Tetragonal Ca2Ni from first principles

This crystal was derived from Ca2Rh (I4/mcm) by replacing Rh by Ni.

Method
We optimised the atoms and lattice with plane-wave PBEsol in our DFT code, keeping the symmetry.

Computing times, on virtual CPUs of a shared AMD EPYC server
Method | k-points | One run
PBEsol (our DFT code) | 8×8×8 | 30 s on 1 CPU
r2SCAN (our DFT code) | 8×8×8 | 55 s on 1 CPU
HSE06 (our DFT code) | 7×7×7 | 70 s on 6 CPUs
HISS+SOC (our DFT code) | 7×7×7 | 3.8 min on 16 CPUs
PBEsol+DMFT (w2dynamics) | 8×8×8 | not given
One run is the wall time to compute the 6-atom cell from scratch, at fixed geometry with those k-points, plus any analysis of its bands, orbitals and charges, which differs between methods. DMFT's k-points and times are for primitive cells, which can have fewer atoms, and one run covers its bands and all the iterations of its loop.

A machine-learned potential finds that this structure, once disturbed, distorts and gains at least 20 meV per atom. The properties listed below are for a state with no moment on Ni. The plasma energy is the unscreened one, from the bands' slopes on the Fermi surface, which was sampled on a fine grid of its own, and not on the k-mesh. It is not the plasmon's energy, which is shifted by transitions between bands. Among metals that have been measured, Drude fits to optical data mostly come within 10% of such values for simple and noble metals. They are up to about 40% lower for transition metals and their compounds, and lower still for strongly correlated ones. The mean over directions is a root mean square. The product ρλ of resistivity and mean free path follows from the Fermi surface alone, which was sampled on a fine grid of its own, and not on the k-mesh. It assumes one mean free path λ for all electrons, and gives neither ρ nor λ by itself. The smaller it is, the less resistivity a thin film's or wire's surfaces add. As a guide to real films it is rough: among metals that have been measured, fits to resistivity against thickness match it for some, and are larger for most, at times tenfold. The mean over directions is a harmonic one.

Structure
The crystal is tetragonal (I4/mcm). Its primitive cell in POSCAR format:
Ca2Ni
1.0
-3.5018 3.5018 3.0305
3.5018 -3.5018 3.0305
3.5018 3.5018 -3.0305
Ca Ni
4 2
Direct
0.6799 0.1799 0.8598
0.3201 0.8201 0.1402
0.1799 0.3201 0.5
0.8201 0.6799 0.5
0.25 0.25 0
0.75 0.75 0

Properties
Formation energy (eV/atom): PBEsol gives −0.018
Volume per atom (Å³): PBEsol gives 24.77
Drude plasma energy (mean over directions), in eV: PBEsol gives 3.21
Resistivity times mean free path, ρλ (mean over directions), in 10⁻¹⁶ Ω m²: PBEsol gives 20.3

It has no band gap in PBEsol. It has none in HSE06 or HISS+SOC either. BEEF-vdW in the program VASP disagrees on the volume per atom, giving 26.83 Å³. Dynamical mean-field theory (PBEsol+DMFT in w2dynamics; U = 8.5 eV and J = 0.93 eV on Ni d) describes the paramagnet at 600 K. Such results depend on U and J. The paramagnet is a Fermi liquid. It has a mass enhancement of 1.1 and no large unscreened d moment.

Stability
At 0 K, PBEsol finds it unstable, with imaginary vibration at the zone centre (down to 95i cm⁻¹).